C2ZnN2S2 (P21/c)

This crystal was derived from C2HgN2Se2 (P21/c) by replacing Se by S, then replacing Hg by Zn.

We optimised the atoms and lattice with plane-wave r2SCAN+D3(BJ) in our DFT code, keeping the symmetry. For comparison we relaxed it with the hybrid HSE06+D3(BJ) (our DFT code) and rVV10 (our DFT code).

Computing times, on virtual CPUs of a shared AMD EPYC server
Method | k-points | One run
r2SCAN+D3(BJ) (our DFT code) | 4×6×2 | 43 s on 1 CPU
rVV10 (our DFT code) | 4×6×2 | 28 s on 1 CPU
r2SCAN (our DFT code) | 4×6×2 | 63 s on 1 CPU
OFR2 (VASP) | 4×6×2 | not given
HSE12s (our DFT code) | 3×4×1 | 43 s on 1 CPU
HSE06+D3(BJ) (our DFT code) | 3×5×2 | 64 s on 1 CPU
One run is the wall time to compute the 14-atom cell from scratch, at fixed geometry with those k-points, plus any analysis of its bands, orbitals and charges, which differs between methods. Semilocal runs correct the energies, forces and stresses of HSE06+D3(BJ) (our DFT code) for a coarse k-mesh, and a single run's time leaves them out.

The cell's proportions changed by 28% as it relaxed. A machine-learned potential finds that this structure, once disturbed, distorts and gains at least 77 meV per atom. The formation energy's elemental references include diamond-cubic C and the S8 molecule. HSE06+D3(BJ) (our DFT code): In tests on layered crystals, this functional made a layer's own lattice about 1% too small, and put the layers about 3% too close. The HSE06+D3(BJ) k-mesh is coarse, which can put its gap about 0.05 eV off.

Method | Band gap (eV) | Formation energy (eV/atom) | Volume per atom (Å³) | Harmonic-mean electron mass (m_e)
r2SCAN+D3(BJ) | 3.12 | 0.043 | 17.60 | 0.947
HSE06+D3(BJ) | 3.91 | 0.106 | 17.45 | 0.889
rVV10 | 2.67 | 0.026 | 17.80 | 1.158

In r2SCAN+D3(BJ) the gap is indirect; the valence edge is mainly S p and N p; the conduction edge is mainly Zn p and C p.

At 0 K, r2SCAN+D3(BJ) finds no imaginary vibration at the zone centre, though rVV10 finds it unstable against strain. In r2SCAN+D3(BJ) it is unstable against its elements.

The crystal is monoclinic (P21/c). Its primitive cell in extended XYZ format, in Å:
14
Lattice="5.3226 0 0.3481 0 3.7683 0 0.0882 0 12.2921" pbc="T T T"
C 2.622 2.96 1.526
C 2.789 0.808 11.114
C 2.745 1.076 4.968
C 2.666 2.692 7.672
N 1.725 0.385 11.351
N 3.686 3.384 1.289
N 3.73 2.269 7.435
N 1.681 1.499 5.205
S 1.114 2.463 1.867
S 4.297 1.306 10.773
S 4.253 0.579 4.627
S 1.158 3.19 8.013
Zn 0.044 1.884 6.146
Zn 0 0 0